Mg6MnZnO8 (P4/mmm)

The starting structure is Materials Project mp-1032803.

Method
VASP relaxed the atoms and the lattice in PBE+U, with PBE PAW potentials (O, Mg, Mn_pv, Zn), a 520 eV cutoff, Gaussian smearing of 0.05 eV, U = 3.9 eV on Mn d and 5×5×3 k-points along the computed cell's own vectors. r2SCAN was run once at that geometry, with no U, from the same starting spins. The spins are collinear and spin–orbit coupling is left out, so no moment has an orbital part. An atom's moment is the part within a sphere round it, so the atoms' moments needn't add up to the cell's. In a test, such moments on V to Ni lay typically 0.2 to 0.4 μB from measured ordered moments.

Computing times, on virtual CPUs of a shared Intel Xeon server
Method | k-points | Work | Runs | Total CPU time
PBE+U (VASP) | 5×5×3 | 1 cell of 16 atoms, relaxed | 2 | 4.3 min
r2SCAN (VASP) | 5×5×3 | 1 cell of 16 atoms, fixed geometry | 1 | 4.1 min
A total includes any relaxation, mostly from another method's geometry, and further runs for band edges, spin states, other properties or references, whose cells and meshes can differ.

The PBE+U formation energy is against the pure elements, each relaxed by the same method but with no U on Mn. It includes the fitted corrections of Wang et al. (2021) that the Materials Project uses: −0.687 eV for each O and −1.668 eV for each Mn. In a test on known compounds, such values lay typically 0.05 eV per atom from measured enthalpies, and over 0.18 in one case of ten. It doesn't show whether the crystal is stable against other compounds.

Structure
The crystal is tetragonal (P4/mmm). Its 16-atom cell in extended XYZ format, in Å:
16
Lattice="4.3031 0 0 0 4.3031 0 0 0 8.5863" pbc="T T T"
O 0 0 2.189
O 0 0 6.397
O 2.152 2.152 2.148
O 2.152 2.152 6.438
O 0 2.152 0
O 0 2.152 4.293
O 2.152 0 0
O 2.152 0 4.293
Mg 2.152 2.152 0
Mg 2.152 2.152 4.293
Mg 0 2.152 2.171
Mg 0 2.152 6.415
Mg 2.152 0 2.171
Mg 2.152 0 6.415
Mn 0 0 0
Zn 0 0 4.293

Spin moments in μB, in the same order of atoms:
PBE+U: 0.03 0.03 0.00 0.00 0.06 0.00 0.06 0.00 0.00 0.00 0.00 0.00 0.00 0.00 4.59 0.01
r2SCAN: 0.04 0.04 0.00 0.00 0.08 0.01 0.08 0.01 0.00 0.00 0.00 0.00 0.00 0.00 4.50 0.02

Results
Net spin moment of the 16-atom cell: PBE+U gives 5.00 μB, r2SCAN gives 4.99 μB
Formation energy: PBE+U gives −2.743 eV/atom
Volume: PBE+U gives 9.94 Å³ per atom

In PBE+U the state given has parallel spins, and a gap at the computed k-points. Its spins started with sizes of 5 μB on Mn. The crystal was relaxed from a start with parallel spins. No other order was tried, so the true one is left open. The relaxation kept the symmetry of the atoms and their starting spins. Any distortions of under 0.02 Å were then averaged out.